Computed properties of InGeSbTe3 (P3m1)

This crystal was built from InGeGaTe3 (P3m1; itself made from InTe by substitution) by replacing Ga by Sb.

Method
The geometry is from r2SCAN (our DFT code, 500 eV cutoff) under symmetry constraints. Values from PBEsol (our DFT code) and the machine-learned potential SevenNet-0 follow a separate relaxation.

Computing times, on virtual CPUs of a shared AMD EPYC server
Method | k-points | One run
r2SCAN (our DFT code) | 11×11×4 | 1.7 min on 1 CPU
PBEsol (our DFT code) | 11×11×4 | 54 s on 1 CPU
LAK (VASP) | 11×11×4 | not given
SevenNet-0 | n/a | under 1 s on 1 CPU
One run is the wall time to compute the 6-atom cell from scratch, at fixed geometry with those k-points, plus any analysis of its bands, orbitals and charges, which differs between methods.

Properties
Formation energy (eV/atom): r2SCAN gives −0.126, PBEsol gives −0.136, SevenNet-0 gives −0.172
Volume per atom (Å³): r2SCAN gives 30.47, PBEsol gives 29.09, SevenNet-0 gives 31.59
Bulk modulus (GPa): PBEsol gives 42, SevenNet-0 gives 31
Shear modulus (GPa): PBEsol gives 26, SevenNet-0 gives 16
Debye temperature from elasticity (K): PBEsol gives 215, SevenNet-0 gives 171

LAK in the program VASP disagrees on the band gap, giving 0.59 eV.

Stability
At 0 K, PBEsol finds no imaginary vibration at the zone centre.

Structure
data_InGeSbTe3
_symmetry_space_group_name_H-M 'P3m1'
_symmetry_Int_Tables_number 156
_cell_length_a 4.371
_cell_length_b 4.371
_cell_length_c 11.051
_cell_angle_alpha 90
_cell_angle_beta 90
_cell_angle_gamma 120
loop_
_atom_site_label
_atom_site_fract_x
_atom_site_fract_y
_atom_site_fract_z
Sb1 0.6667 0.3333 0.6573
Ge1 0.3333 0.6667 0.3245
In1 0 0 0.0016
Te1 0.3333 0.6667 0.8254
Te2 0 0 0.4986
Te3 0.6667 0.3333 0.1926

In has 6 Te at 3.19 to 3.29 Å; Ge has 6 Te at 2.91 to 3.17 Å; Sb has 6 Te at 3.07 to 3.13 Å.